Relaxed structures: MoSSe

A uniaxial stress strained MoSSe along [0001]. Positive strain is tensile. The atoms and the rest of the lattice relaxed, so that the only stress is the imposed one.

MoSSe (P-6m2), -1% uniaxial strain along [0001], relaxed in PBE+D3(BJ) (GPAW):
{"group": "P-6m2", "cell": {"a": 3.211, "c": 12.263}, "sites": [["Mo", "1d", "1/3", "2/3", 0.5], ["Mo", "1e", "2/3", "1/3", 0], ["S", "2i", "2/3", "1/3", 0.3741], ["Se", "2h", "1/3", "2/3", 0.1383]]}

MoSSe (P-6m2), -0.5% uniaxial strain along [0001], relaxed in PBE+D3(BJ) (GPAW):
{"group": "P-6m2", "cell": {"a": 3.21, "c": 12.325}, "sites": [["Mo", "1d", "1/3", "2/3", 0.5], ["Mo", "1e", "2/3", "1/3", 0], ["S", "2i", "2/3", "1/3", 0.3746], ["Se", "2h", "1/3", "2/3", 0.1377]]}

MoSSe (P-6m2), +0.5% uniaxial strain along [0001], relaxed in PBE+D3(BJ) (GPAW):
{"group": "P-6m2", "cell": {"a": 3.208, "c": 12.449}, "sites": [["Mo", "1d", "1/3", "2/3", 0.5], ["Mo", "1e", "2/3", "1/3", 0], ["S", "2i", "2/3", "1/3", 0.3757], ["Se", "2h", "1/3", "2/3", 0.1365]]}

MoSSe (P-6m2), +1% uniaxial strain along [0001], relaxed in PBE+D3(BJ) (GPAW):
{"group": "P-6m2", "cell": {"a": 3.208, "c": 12.511}, "sites": [["Mo", "1d", "1/3", "2/3", 0.5], ["Mo", "1e", "2/3", "1/3", 0], ["S", "2i", "2/3", "1/3", 0.3762], ["Se", "2h", "1/3", "2/3", 0.1359]]}

MoSSe (P-6m2), +1% uniaxial strain along [0001], other dimensions held, relaxed in PBE+D3(BJ) (GPAW):
{"group": "P-6m2", "cell": {"a": 3.209, "c": 12.511}, "sites": [["Mo", "1d", "1/3", "2/3", 0.5], ["Mo", "1e", "2/3", "1/3", 0], ["S", "2i", "2/3", "1/3", 0.3763], ["Se", "2h", "1/3", "2/3", 0.1359]]}
